Magnetic moments of GdRh4In2Ge4 (I-42m)

The starting structure is that of EuIn2Ir4Ge4 (I-42m), with Eu replaced by Gd, and Ir replaced by Rh.

VASP relaxed the atoms and the lattice in PBE+U, with PBE PAW potentials (Ge_d, Rh_pv, In_d, Gd), a 520 eV cutoff, Gaussian smearing of 0.1 eV, U = 6 eV on Gd f and 5×5×3 k-points along the computed cell's own vectors. The spins are collinear and spin–orbit coupling is left out, so no moment has an orbital part. An atom's moment is the part within a sphere round it, so the atoms' moments needn't add up to the cell's. In a test, a search of spin orders like the one below ended with antiparallel spins for three in four known antiferromagnets, and with parallel ones for seven in eight ferromagnets.

Computing times, on virtual CPUs of a shared server
Method | k-points | Work | Runs | Total CPU time
PBE+U (VASP) | 5×5×3 | 1 cell of 22 atoms, relaxed | 8 | 31 h
A total includes any relaxation, mostly from another method's geometry, and further runs for band edges, spin states, other properties or references, whose cells and meshes can differ.

The PBE+U formation energy is against the pure elements, each relaxed by the same method, and has no fitted corrections. In a test on known compounds, such values lay typically 0.05 eV per atom from measured enthalpies, and over 0.18 in one case of ten. It doesn't show whether the crystal is stable against other compounds.

The crystal is tetragonal (I-42m). Its 22-atom cell in extended XYZ format, in Å:
22
Lattice="3.47 -3.47 -4.3631 -3.47 -3.47 4.3631 -6.94 0 -8.7262" pbc="T T T"
Ge -4.694 -4.694 -10.422
Ge -5.716 -5.716 -6.059
Ge -2.246 -4.694 -7.03
Ge -4.694 -2.246 -7.03
Ge -4.694 -4.694 -1.696
Ge -2.246 -2.246 -1.696
Ge -2.246 -4.694 1.696
Ge -1.224 -5.716 -2.667
Rh -4.625 -2.315 -9.582
Rh -5.785 -1.155 -5.219
Rh -2.315 -2.315 -7.871
Rh -4.625 -4.625 -7.871
Rh -4.625 -2.315 -0.856
Rh -2.315 -4.625 -0.856
Rh -2.315 -2.315 0.856
Rh -1.155 -1.155 -3.508
In 0 -3.47 0
In -6.94 -3.47 -4.363
In -3.47 0 -4.363
In 0 -3.47 -4.363
Gd 0 0 0
Gd -3.47 -3.47 -4.363

Spin moments in μB, in the same order of atoms:
PBE+U: 0.00 0.00 0.00 0.00 0.00 0.00 0.00 0.00 −0.01 0.01 0.01 −0.01 0.01 −0.01 −0.01 0.01 0.00 0.00 0.00 0.00 6.92 −6.92

Property | Method and value
Net spin moment of the 22-atom cell | PBE+U gives 0.00 μB
Formation energy | PBE+U gives −0.583 eV/atom
Volume | PBE+U gives 19.10 Å³ per atom

In PBE+U the state given has antiparallel spins that cancel, and no gap or one of under 0.1 eV. Its spins started with sizes of 7 μB on Gd. The cell was doubled to hold this order. The crystal was first relaxed from a start with parallel spins, and two other patterns of signs were then tried at that geometry. The lower lay 2 meV per atom of Gd below the first state, so it was relaxed in its turn and is the one given. The first had parallel spins, with a net moment of 14.31 μB for this cell. So small a difference leaves the true order open. The relaxation kept the symmetry of the atoms and their starting spins. Any distortions of under 0.02 Å were then averaged out.